Relaxed structures: MgHgS2

In MgHgS2, one S atom in 14 (next to 1 Hg and 3 Mg) was replaced by P, Cl or As. All runs used one cell of 28 atoms, in which the atoms and the lattice relaxed.

P substituting for S (next to 1 Hg and 3 Mg) in MgHgS2 (R3m), 1 in 14, spin-polarized, relaxed in PBE (VASP):
{"group": "R3", "cell": {"a": 10.952, "c": 20.211}, "sites": [["Hg", "3a", 0, 0, 0.4475], ["Hg", "9b", 0.0564, 0.2421, 0.096], ["Hg", "9b", 0.1422, 0.716, 0.4276], ["Mg", "3a", 0, 0, 0.9251], ["Mg", "9b", 0.0498, 0.2457, 0.5941], ["Mg", "9b", 0.141, 0.712, 0.9253], ["P", "3a", 0, 0, 0.5667], ["S", "3a", 0, 0, 0.0483], ["S", "9b", 0.0452, 0.2354, 0.2236], ["S", "9b", 0.0501, 0.2428, 0.7169], ["S", "9b", 0.1431, 0.7122, 0.5564], ["S", "9b", 0.147, 0.7115, 0.0476]]}

Cl substituting for S (next to 1 Hg and 3 Mg) in MgHgS2 (R3m), 1 in 14, relaxed in PBE (VASP):
{"group": "R3", "cell": {"a": 11.085, "c": 20.249}, "sites": [["Cl", "3a", 0, 0, 0.4333], ["Hg", "3a", 0, 0, 0.6109], ["Hg", "9b", 0.053, 0.8128, 0.2375], ["Hg", "9b", 0.1421, 0.4329, 0.5688], ["Mg", "3a", 0, 0, 0.072], ["Mg", "9b", 0.0483, 0.8064, 0.7398], ["Mg", "9b", 0.1322, 0.416, 0.0689], ["S", "3a", 0, 0, 0.9496], ["S", "9b", 0.0497, 0.8114, 0.108], ["S", "9b", 0.0516, 0.8035, 0.6173], ["S", "9b", 0.1437, 0.4294, 0.4392], ["S", "9b", 0.1454, 0.4285, 0.9487]]}

As substituting for S (next to 1 Hg and 3 Mg) in MgHgS2 (R3m), 1 in 14, spin-polarized, relaxed in PBE (VASP):
{"group": "R3", "cell": {"a": 10.997, "c": 20.215}, "sites": [["As", "3a", 0, 0, 0.0016], ["Hg", "3a", 0, 0, 0.1259], ["Hg", "9b", 0.0495, 0.809, 0.8116], ["Hg", "9b", 0.149, 0.4251, 0.1422], ["Mg", "3a", 0, 0, 0.6464], ["Mg", "9b", 0.0439, 0.8063, 0.3128], ["Mg", "9b", 0.13, 0.4114, 0.643], ["S", "3a", 0, 0, 0.5233], ["S", "9b", 0.0441, 0.8099, 0.6822], ["S", "9b", 0.0452, 0.8126, 0.1908], ["S", "9b", 0.1396, 0.4229, 0.5206], ["S", "9b", 0.1436, 0.4334, 0.0144]]}
